Relaxed structures: V3Rh

In V3Rh, every Rh atom was replaced by Co, Ni, Ir or Pt. Each began in the structure of V3Rh, and the atoms and the lattice relaxed within its symmetry.

V3Rh (Pm-3n), relaxed in PBE (Quantum ESPRESSO):
{"group": "Pm-3n", "cell": {"a": 4.774}, "sites": [["Rh", "2a", 0, 0, 0], ["V", "6c", 0, 0.5, 0.25]]}

V3Co (Pm-3n), held on the lattice of V3Rh, spin-polarized, relaxed in PBE (Quantum ESPRESSO):
{"group": "Pm-3n", "cell": {"a": 4.774}, "sites": [["Co", "2a", 0, 0, 0], ["V", "6c", 0, 0.5, 0.25]]}
